Computed properties of MoCoNi2 (P4/mmm)

MoCoNi2 was built from MnCoNi2 (P4/mmm) by replacing Mn by Mo.

We optimised the atoms and lattice with plane-wave PBEsol in VASP, keeping the symmetry. For comparison we relaxed it with the machine-learned potential PET-OMat-S.

Computing times, on virtual CPUs of a shared AMD EPYC server
Method | k-points | One run
PBEsol (VASP) | 11×11×10 | not given
rSCAN (VASP) | 11×11×10 | not given
RPA@PBEsol (VASP) | n/a | not given
PET-OMat-S | n/a | under 1 s on 1 CPU
PBEsol+DMFT (w2dynamics) | 10×10×10 | 19 min on 8 CPUs
One run is the wall time to compute the 4-atom cell from scratch, at fixed geometry with those k-points, plus any analysis of its bands, orbitals and charges, which differs between methods. The RPA's time for a cell covers about twenty starts of its program, on the primitive cell and several k-meshes, which count as one run. DMFT's k-points and times are for primitive cells, which can have fewer atoms, and one run covers its bands and all the iterations of its loop.

The properties listed below are for a state with no moment on Co or Ni. The density of states is a broadened average over interpolated bands, and can be 20% or more from the value at the Fermi level itself.

Formation energy (eV/atom): PBEsol gives 0.013, PET-OMat-S gives 0.031
Volume per atom (Å³): PBEsol gives 11.38, PET-OMat-S gives 11.76
Bulk modulus (GPa): PET-OMat-S gives 230
Density of states within 0.4 eV of E_F (states/eV per atom): PBEsol gives 1.30

It has no band gap in PBEsol, and the states at the Fermi level are mainly Mo d, Ni d and Co d. Dynamical mean-field theory (PBEsol+DMFT in w2dynamics; U = 7.3 eV and J = 0.88 eV on Co d; U = 3.2 eV and J = 0.53 eV on Mo d; U = 8.5 eV and J = 0.93 eV on Ni d) describes the paramagnet at 600 K. Such results depend on U and J. The paramagnet is a Fermi liquid. It has a mass enhancement of 1.4 and no large unscreened d moment.

At 0 K, PET-OMat-S finds no imaginary vibration in a supercell of 32 atoms. The RPA's numerical error is about 5 meV per atom in a crystal with a clear gap and 15 in one without (40 in a magnetic metal), or at times three times that, so it doesn't resolve smaller differences. Its formation energies count from magnetic elements whose own energies can be 0.1 to 0.2 eV per atom off. In RPA@PBEsol (VASP), at the PBEsol geometry and so with some strain energy, this crystal's formation energy from the elements is 0.109 eV/atom.

The crystal is tetragonal (P4/mmm). Its primitive cell in extended XYZ format, in Å:
4
Lattice="3.5021 0 0 0 3.5021 0 0 0 3.7108" pbc="T T T"
Mo 0 0 0
Co 1.751 1.751 0
Ni 0 1.751 1.855
Ni 1.751 0 1.855